Relaxed structures: MnAl12

The amount of Co in MnAl12 was varied, by putting it in place of one Al atom in cells of 26 and 13 atoms. In each cell the atoms and the lattice relaxed.

Co substituting for Al in MnAl12 (Im-3), 4.17% Co, relaxed in r2SCAN:
26
Lattice="0.0194 -7.3829 0 7.3625 -0.0194 0 0 0 7.3408" pbc="T T T"
Al 2.229 -6.016 0
Al 5.123 -6.044 0
Al 5.138 -1.414 0
Al 2.27 -1.343 0
Mn 7.36 -0.039 0
Al 0.021 -5.172 1.356
Al 5.078 -3.711 1.444
Al 0.067 -2.244 1.415
Al 2.333 -3.657 1.508
Al 5.957 -0.03 2.226
Al 3.657 -5.945 2.32
Al 1.334 -0.055 2.315
Al 3.634 -1.491 2.368
Al 5.926 -5.107 3.67
Al 1.386 -4.852 3.67
Mn 3.782 -3.74 3.67
Al 6.029 -2.359 3.67
Co 1.465 -2.219 3.67
Al 3.657 -5.945 5.021
Al 3.634 -1.491 4.973
Al 1.334 -0.055 5.026
Al 5.957 -0.03 5.115
Al 2.333 -3.657 5.832
Al 5.078 -3.711 5.896
Al 0.067 -2.244 5.926
Al 0.021 -5.172 5.985

Co substituting for Al in MnAl12 (Im-3), 4.17% Co, relaxed in PBEsol:
26
Lattice="0.0245 -7.3931 0 7.3575 -0.0246 0 0 0 7.3529" pbc="T T T"
Al 5.114 -6.062 0
Al 2.236 -6.027 0
Al 5.132 -1.418 0
Al 2.276 -1.338 0
Mn 7.356 -0.044 0
Al 0.024 -5.178 1.354
Al 5.076 -3.72 1.443
Al 0.074 -2.253 1.413
Al 2.341 -3.664 1.505
Al 5.951 -0.037 2.234
Al 3.652 -5.96 2.33
Al 1.325 -0.057 2.326
Al 3.629 -1.496 2.378
Al 5.927 -5.117 3.676
Al 1.376 -4.828 3.676
Mn 3.788 -3.749 3.676
Al 6.052 -2.374 3.676
Co 1.469 -2.225 3.676
Al 3.652 -5.96 5.023
Al 3.629 -1.496 4.975
Al 1.325 -0.057 5.027
Al 5.951 -0.037 5.119
Al 2.341 -3.664 5.848
Al 5.076 -3.72 5.91
Al 0.074 -2.253 5.939
Al 0.024 -5.178 5.999

Co substituting for Al in MnAl12 (Im-3), 4.17% Co, relaxed in HSE06:
26
Lattice="0.0371 -7.4067 0 7.3579 -0.0372 0 0 0 7.3428" pbc="T T T"
Al 2.242 -6.052 0
Al 5.126 -6.079 0
Al 2.287 -1.351 0
Al 5.132 -1.428 0
Mn 7.352 -0.055 0
Al 0.036 -5.191 1.351
Al 5.088 -3.736 1.442
Al 0.082 -2.252 1.414
Al 2.351 -3.677 1.513
Al 5.947 -0.046 2.232
Al 3.662 -5.974 2.327
Al 1.325 -0.059 2.327
Al 3.622 -1.521 2.382
Al 5.942 -5.137 3.671
Al 1.378 -4.818 3.671
Mn 3.808 -3.776 3.671
Al 6.05 -2.389 3.671
Co 1.461 -2.203 3.671
Al 3.662 -5.974 5.016
Al 3.622 -1.521 4.96
Al 1.325 -0.059 5.016
Al 5.947 -0.046 5.111
Al 2.351 -3.677 5.83
Al 5.088 -3.736 5.901
Al 0.082 -2.252 5.929
Al 0.036 -5.191 5.992

Co substituting for Al in MnAl12 (Im-3), 8.33% Co, relaxed in r2SCAN:
13
Lattice="3.5792 -3.6661 -3.6915 -3.6095 -3.6961 3.6915 -3.5792 3.6661 -3.6915" pbc="T T T"
Al -1.375 0.045 -5.271
Al -1.329 -2.367 -3.691
Co 1.351 -2.193 -3.691
Al -3.614 -1.529 -2.384
Al -3.584 1.452 -2.284
Al -1.375 0.045 -2.112
Al -2.279 -3.748 -1.368
Al -0.005 -2.214 -1.407
Al -0.035 -5.195 -1.308
Al -4.962 -1.449 0
Al -2.26 -1.222 0
Mn -7.098 -0.086 0
Al -2.279 -3.748 1.368

Co substituting for Al in MnAl12 (Im-3), 8.33% Co, relaxed in PBEsol:
13
Lattice="3.5841 -3.659 -3.6976 -3.6137 -3.6882 3.6976 -3.5841 3.659 -3.6976" pbc="T T T"
Al -1.373 0.046 -5.278
Al -1.311 -2.365 -3.698
Co 1.36 -2.203 -3.698
Al -3.619 -1.519 -2.395
Al -3.592 1.439 -2.296
Al -1.373 0.046 -2.118
Al -2.29 -3.743 -1.364
Al -0.008 -2.22 -1.401
Al -0.035 -5.178 -1.303
Al -4.972 -1.44 0
Al -2.277 -1.194 0
Mn -7.101 -0.084 0
Al -2.29 -3.743 1.364

Co substituting for Al in MnAl12 (Im-3), 8.33% Co, relaxed in HSE06:
13
Lattice="3.5484 -3.6847 -3.7121 -3.5864 -3.7226 3.7121 -3.5484 3.6847 -3.7121" pbc="T T T"
Al -1.371 0.067 -5.348
Al -1.294 -2.464 -3.712
Co 1.291 -2.154 -3.712
Al -3.573 -1.556 -2.414
Al -3.572 1.476 -2.301
Al -1.371 0.067 -2.076
Al -2.261 -3.775 -1.365
Al -0.024 -2.209 -1.411
Al -0.025 -5.24 -1.298
Al -4.907 -1.515 0
Al -2.257 -1.187 0
Mn -7.028 -0.107 0
Al -2.261 -3.775 1.365
